Relaxed structures: Ni3Cu

Films of Ni3Cu with (11-20) faces were cut to different thicknesses. Each has the bulk's composition, and bare surfaces. Indices refer to the conventional cell of the ordered crystal (R-3m). On the cubic axes of the simpler crystal in which Ni and Cu aren't told apart, (11-20) is of the type {110}. The in-plane lattice was held at the bulk's, and all atoms relaxed.

Ni3Cu (R-3m), spin-polarized, relaxed in PBEsol:
{"group": "R-3m", "cell": {"a": 2.46, "c": 24.217}, "sites": [["Cu", "3b", 0, 0, 0.5], ["Ni", "3a", 0, 0, 0], ["Ni", "6c", 0, 0, 0.2513]]}

The (11-20) surface of Ni3Cu (R-3m), 3.7 Å film, spin-polarized, relaxed in PBEsol:
12
Lattice="8.1962 0.0005 0 -0.7384 4.1964 0 0 0 15.4618" pbc="T T F"
Cu 4.099 0 6.509
Ni 1.823 1.057 6.6
Ni -0.368 2.098 6.604
Ni 5.638 3.14 6.6
Ni 0.001 0 7.731
Ni 5.975 1.028 7.731
Cu 3.73 2.098 7.731
Ni 1.486 3.168 7.731
Ni 1.823 1.057 8.862
Ni -0.368 2.098 8.858
Ni 5.638 3.14 8.862
Cu 4.099 0 8.953

The (11-20) surface of Ni3Cu (R-3m), 4.9 Å film, spin-polarized, relaxed in PBEsol:
16
Lattice="8.1962 0.0005 0 -0.7384 4.1964 0 0 0 16.6925" pbc="T T F"
Cu 4.1 0 6.522
Ni 1.817 1.055 6.619
Ni -0.367 2.098 6.614
Ni 5.644 3.142 6.619
Ni 0.002 0 7.699
Ni 5.988 1.031 7.699
Cu 3.731 2.098 7.676
Ni 1.473 3.165 7.699
Cu 4.1 0 9.017
Ni 1.843 1.067 8.994
Ni -0.367 2.098 8.993
Ni 5.619 3.129 8.994
Ni 0.002 0 10.078
Ni 6.014 1.043 10.074
Ni 1.448 3.153 10.074
Cu 3.731 2.098 10.171

The (11-20) surface of Ni3Cu (R-3m), 6.2 Å film, spin-polarized, relaxed in PBEsol:
20
Lattice="8.1962 0.0005 0 -0.7384 4.1964 0 0 0 17.9232" pbc="T T F"
Cu 4.1 0 6.5
Ni 1.815 1.049 6.617
Ni -0.367 2.098 6.615
Ni 5.647 3.147 6.617
Ni 0.002 0 7.704
Ni 5.985 1.039 7.695
Cu 3.731 2.098 7.667
Ni 1.477 3.157 7.695
Cu 4.1 0 8.962
Ni 1.841 1.056 8.962
Ni -0.367 2.098 8.962
Ni 5.621 3.141 8.962
Ni 0.002 0 10.219
Ni 5.985 1.039 10.228
Ni 1.477 3.157 10.228
Cu 3.731 2.098 10.256
Ni 1.815 1.049 11.306
Ni -0.367 2.098 11.308
Ni 5.647 3.147 11.306
Cu 4.1 0 11.423

The (11-20) surface of Ni3Cu (R-3m), 7.4 Å film, spin-polarized, relaxed in PBEsol:
24
Lattice="8.1962 0.0005 0 -0.7384 4.1964 0 0 0 19.1538" pbc="T T F"
Cu 4.101 0 6.502
Ni 1.81 1.05 6.62
Ni -0.367 2.098 6.625
Ni 5.653 3.146 6.62
Ni 0.002 0 7.729
Ni 5.984 1.033 7.716
Cu 3.731 2.098 7.661
Ni 1.478 3.163 7.716
Cu 4.101 0 8.963
Ni 1.844 1.059 8.962
Ni -0.367 2.098 8.965
Ni 5.619 3.138 8.962
Ni 0.002 0 10.189
Ni 5.988 1.039 10.191
Cu 3.731 2.098 10.191
Ni 1.475 3.157 10.191
Ni 1.847 1.065 11.438
Ni -0.367 2.098 11.425
Ni 5.615 3.131 11.438
Cu 4.1 0 11.492
Ni 0.002 0 12.529
Ni 6.022 1.048 12.533
Ni 1.441 3.149 12.534
Cu 3.731 2.098 12.652
